Relaxed structures: MgZnSiO4

In MgZnSiO4, one Si atom in 8 was replaced by B, Al or In. All runs used one cell of 56 atoms, in which the atoms and the lattice relaxed.

B substituting for Si in MgZnSiO4 (Imma), 1 in 8, spin-polarized, relaxed in r2SCAN:
56
Lattice="5.7646 5.7544 -0.0237 -5.7646 5.7544 -0.0237 0 5.7204 8.2481" pbc="T T T"
Si 0.002 2.937 -0.013
O -1.203 4.483 -0.017
O 1.207 4.483 -0.017
O -1.196 9.874 0.014
O 1.2 9.874 0.014
B 0.002 10.874 0.033
Mg -2.822 4.214 1.098
Mg 2.826 4.214 1.098
O 0.002 11.488 1.348
O 0.002 5.819 1.724
O 0.002 8.517 1.726
O 0.002 2.852 1.758
Zn -4.31 7.146 1.843
Zn 4.314 7.146 1.843
Zn -1.436 7.158 2.072
Zn 1.44 7.158 2.072
O -2.892 5.76 2.335
O 2.896 5.76 2.335
O -2.851 8.553 2.39
O 2.856 8.553 2.39
Mg 0.002 10.097 2.853
Mg 0.002 4.337 2.967
O -1.648 10.094 4.049
O 1.652 10.094 4.049
Si -2.889 5.734 4.091
Si 2.894 5.734 4.091
O -4.097 7.154 4.083
O 4.102 7.154 4.083
Si -2.896 8.601 4.088
Si 2.901 8.601 4.088
O -4.109 10.064 4.064
O 4.113 10.064 4.064
O -1.64 7.124 4.164
O 1.645 7.124 4.164
Mg 0.002 12.921 5.165
Mg 0.002 7.069 5.455
O -2.892 8.674 5.792
O 2.896 8.674 5.792
O -2.902 11.447 5.826
O 2.906 11.447 5.826
Zn -1.444 10.073 6.147
Zn 1.448 10.073 6.147
Zn -4.339 10.059 6.188
Zn 4.344 10.059 6.188
O 0.002 11.473 6.426
O 0.002 14.38 6.431
O 0.002 8.722 6.466
O 0.002 5.676 6.953
Mg -2.853 12.972 7.046
Mg 2.857 12.972 7.046
O -1.443 7.692 8.222
O 1.447 7.692 8.222
Si 0.002 11.496 8.193
O -1.204 12.895 8.175
O 1.209 12.895 8.175
Si 0.002 14.214 8.197

B substituting for Si in MgZnSiO4 (Imma), 1 in 8, spin-polarized, relaxed in PBEsol:
56
Lattice="5.7648 5.7596 -0.0236 -5.7648 5.7596 -0.0236 0 5.7259 8.2759" pbc="T T T"
Si 0.002 2.942 -0.012
O -1.205 4.487 -0.017
O 1.209 4.487 -0.017
O -1.196 9.889 0.014
O 1.2 9.889 0.014
B 0.002 10.884 0.033
Mg -2.821 4.215 1.1
Mg 2.825 4.215 1.1
O 0.002 11.501 1.353
O 0.002 5.826 1.729
O 0.002 8.524 1.73
O 0.002 2.851 1.767
Zn -4.309 7.151 1.847
Zn 4.313 7.151 1.847
Zn -1.435 7.163 2.081
Zn 1.439 7.163 2.081
O -2.893 5.764 2.343
O 2.897 5.764 2.343
O -2.848 8.557 2.396
O 2.852 8.557 2.396
Mg 0.002 10.11 2.858
Mg 0.002 4.341 2.976
Si -2.888 5.743 4.105
Si 2.892 5.743 4.105
O -4.097 7.161 4.098
O 4.101 7.161 4.098
Si -2.892 8.614 4.102
Si 2.896 8.614 4.102
O -4.111 10.07 4.077
O -1.647 10.099 4.062
O 1.651 10.099 4.062
O 4.116 10.07 4.077
O -1.634 7.128 4.18
O 1.638 7.128 4.18
Mg 0.002 12.936 5.181
Mg 0.002 7.075 5.478
O -2.891 8.684 5.815
O 2.896 8.684 5.815
O -2.905 11.454 5.847
O 2.909 11.454 5.847
Zn -4.342 10.07 6.206
Zn -1.443 10.081 6.168
Zn 1.448 10.081 6.168
Zn 4.347 10.07 6.206
O 0.002 11.483 6.446
O 0.002 8.731 6.488
O 0.002 14.397 6.452
O 0.002 5.686 6.979
Mg -2.857 12.981 7.069
Mg 2.861 12.981 7.069
Si 0.002 11.51 8.22
O -1.208 12.907 8.201
O 1.213 12.907 8.201
Si 0.002 14.228 8.225
O -1.447 7.701 8.255
O 1.452 7.701 8.255

Al substituting for Si in MgZnSiO4 (Imma), 1 in 8, relaxed in r2SCAN:
{"group": "C2/m", "cell": {"a": 11.252, "b": 11.509, "c": 10.158, "beta": 123.33}, "sites": [["Al", "2a", 0, 0, 0], ["Mg", "4i", 0.1938, 0.5, 0.6384], ["Mg", "4i", 0.1953, 0, 0.6381], ["Mg", "8j", 0.1969, 0.251, 0.1389], ["O", "4i", 0.101, 0.5, 0.2087], ["O", "4i", 0.1039, 0, 0.219], ["O", "4i", 0.1414, 0.5, 0.7915], ["O", "4i", 0.1459, 0, 0.7922], ["O", "8j", 0.0989, 0.2495, 0.7061], ["O", "8j", 0.1229, 0.3941, 0.0015], ["O", "8j", 0.1255, 0.3562, 0.5017], ["O", "8j", 0.1261, 0.1439, 0.5023], ["O", "8j", 0.1357, 0.1104, 0.0016], ["O", "8j", 0.1446, 0.2502, 0.2933], ["Si", "2b", 0, 0.5, 0], ["Si", "4f", 0.25, 0.25, 0.5], ["Si", "4h", 0, 0.2495, 0.5], ["Si", "4i", 0.2499, 0, 0.0001], ["Zn", "8j", 0.0001, 0.3746, 0.7511], ["Zn", "8j", 0.0009, 0.1245, 0.7524]]}

Al substituting for Si in MgZnSiO4 (Imma), 1 in 8, relaxed in PBEsol:
{"group": "C2/m", "cell": {"a": 11.262, "b": 11.512, "c": 10.187, "beta": 123.23}, "sites": [["Al", "2a", 0, 0, 0], ["Mg", "4i", 0.1939, 0.5, 0.6386], ["Mg", "4i", 0.1955, 0, 0.6381], ["Mg", "8j", 0.197, 0.251, 0.1389], ["O", "4i", 0.1008, 0.5, 0.2086], ["O", "4i", 0.1037, 0, 0.2187], ["O", "4i", 0.1414, 0.5, 0.7915], ["O", "4i", 0.146, 0, 0.7922], ["O", "8j", 0.0988, 0.2495, 0.7061], ["O", "8j", 0.1229, 0.3938, 0.0014], ["O", "8j", 0.1255, 0.3565, 0.5017], ["O", "8j", 0.1261, 0.1436, 0.5022], ["O", "8j", 0.1357, 0.1106, 0.0015], ["O", "8j", 0.1447, 0.2503, 0.2932], ["Si", "2b", 0, 0.5, 0], ["Si", "4f", 0.25, 0.25, 0.5], ["Si", "4h", 0, 0.2495, 0.5], ["Si", "4i", 0.25, 0.5, 0], ["Zn", "8j", 0.0001, 0.3746, 0.7511], ["Zn", "8j", 0.0009, 0.1246, 0.7525]]}

In substituting for Si in MgZnSiO4 (Imma), 1 in 8, spin-polarized, relaxed in r2SCAN:
{"group": "C2/m", "cell": {"a": 11.401, "b": 11.572, "c": 10.189, "beta": 123.56}, "sites": [["In", "2a", 0, 0, 0], ["Mg", "4i", 0.1883, 0.5, 0.6352], ["Mg", "4i", 0.1968, 0, 0.635], ["Mg", "8j", 0.2006, 0.2541, 0.1405], ["O", "4i", 0.1008, 0.5, 0.2109], ["O", "4i", 0.1113, 0, 0.2461], ["O", "4i", 0.1403, 0.5, 0.7923], ["O", "4i", 0.1483, 0, 0.7894], ["O", "8j", 0.0975, 0.2513, 0.7049], ["O", "8j", 0.1195, 0.3955, 0.0023], ["O", "8j", 0.1248, 0.3563, 0.501], ["O", "8j", 0.1265, 0.1459, 0.5042], ["O", "8j", 0.1444, 0.2496, 0.2927], ["O", "8j", 0.1497, 0.1171, 0.9985], ["Si", "2b", 0, 0.5, 0], ["Si", "4f", 0.25, 0.25, 0.5], ["Si", "4h", 0, 0.2514, 0.5], ["Si", "4i", 0.2439, 0.5, 0.0021], ["Zn", "8j", 0.0009, 0.3746, 0.2489], ["Zn", "8j", 0.0025, 0.1249, 0.7469]]}

In substituting for Si in MgZnSiO4 (Imma), 1 in 8, spin-polarized, relaxed in PBEsol (doubtful):
{"group": "C2/m", "cell": {"a": 11.413, "b": 11.575, "c": 10.215, "beta": 123.48}, "sites": [["In", "2a", 0, 0, 0], ["Mg", "4i", 0.1886, 0.5, 0.6357], ["Mg", "4i", 0.197, 0, 0.6351], ["Mg", "8j", 0.2006, 0.2541, 0.1405], ["O", "4i", 0.1007, 0.5, 0.2108], ["O", "4i", 0.1107, 0, 0.2456], ["O", "4i", 0.1403, 0.5, 0.7923], ["O", "4i", 0.1484, 0, 0.7895], ["O", "8j", 0.0974, 0.2515, 0.7051], ["O", "8j", 0.1195, 0.3952, 0.0022], ["O", "8j", 0.1249, 0.3566, 0.501], ["O", "8j", 0.1264, 0.1457, 0.5042], ["O", "8j", 0.1443, 0.2496, 0.2926], ["O", "8j", 0.1496, 0.1174, 0.9982], ["Si", "2b", 0, 0.5, 0], ["Si", "4f", 0.25, 0.25, 0.5], ["Si", "4h", 0, 0.2514, 0.5], ["Si", "4i", 0.2439, 0.5, 0.0022], ["Zn", "8j", 0.001, 0.3746, 0.249], ["Zn", "8j", 0.0028, 0.125, 0.7473]]}
